K3LaBr6 (C2/m)

This crystal was modelled from Rb3LaCl6 (P-1) by replacing Cl by Br, then replacing Rb by K.

We optimised the atoms and lattice with plane-wave r2SCAN in our DFT code, keeping the symmetry. For comparison we relaxed it with the hybrid HSE06 (our DFT code), PBEsol (our DFT code) and the machine-learned potential PET-OMAD-S+D3(BJ).

Computing times, on virtual CPUs of a shared Intel Xeon server
Method | k-points | One run
r2SCAN (our DFT code) | 4×4×3 | 1.8 min on 1 CPU
PBEsol (our DFT code) | 4×4×3 | 68 s on 1 CPU
r2SCAN+SOC (our DFT code) | 4×4×3 | 2.1 min on 2 CPUs
mBEEF (VASP) | 4×4×3 | not given
r2SCAN50 (our DFT code) | 2×2×2 | 3.3 min on 1 CPU
HSE06 (our DFT code) | 2×2×2 | 97 s on 1 CPU
PET-OMAD-S+D3(BJ) | n/a | under 1 s on 1 CPU
One run is the wall time to compute the 10-atom cell from scratch, at fixed geometry with those k-points, plus any analysis of its bands, orbitals and charges, which differs between methods. Semilocal runs correct the energies, forces and stresses of r2SCAN50 (our DFT code) and HSE06 (our DFT code) for a coarse k-mesh, and a single run's time leaves them out.

The formation energy's elemental references include the Br2 molecule. The HSE06 k-mesh is coarse, which can put its gap about 0.05 eV off.

Property | r2SCAN | HSE06 | PBEsol | PET-OMAD-S+D3(BJ)
Band gap (eV) | 4.49 | 5.49 | 4.08 | n/a
Formation energy (eV/atom) | −2.202 | −2.074 | −1.961 | −1.937
Volume per atom (Å³) | 39.94 | 40.89 | 38.79 | 36.20
Bulk modulus (GPa) | n/a | 13 | 14 | 17
Harmonic-mean electron mass (m_e) | n/a | 0.440 | n/a | n/a
Harmonic-mean hole mass (m_e) | 6.44 | 5.28 | 5.99 | n/a

In r2SCAN the gap is nearly direct; the valence edge is mainly Br p; the conduction edge is mainly La f. r2SCAN50 typically makes a semiconductor's gap 2.2 eV too wide. The hybrid r2SCAN50 in our DFT code disagrees on the band gap, giving 8.17 eV.

At 0 K, r2SCAN finds a vibration that is very soft or unstable.

The crystal is monoclinic (C2/m). Its primitive cell in POSCAR format:
K3LaBr6
1.0
8.1825 -0.0439 -0.0472
3.9596 7.1609 0.0142
3.9976 2.2853 6.7852
Br K La
6 3 1
Direct
0.1769 0.6664 0.3429
0.8231 0.3336 0.6571
0.2694 0.2694 0.8693
0.7306 0.7306 0.1307
0.3336 0.8231 0.6571
0.6664 0.1769 0.3429
0 0 0
0.2488 0.2488 0.2895
0.7512 0.7512 0.7105
0.5 0.5 0.5

La has 6 Br at 2.94 to 2.95 Å.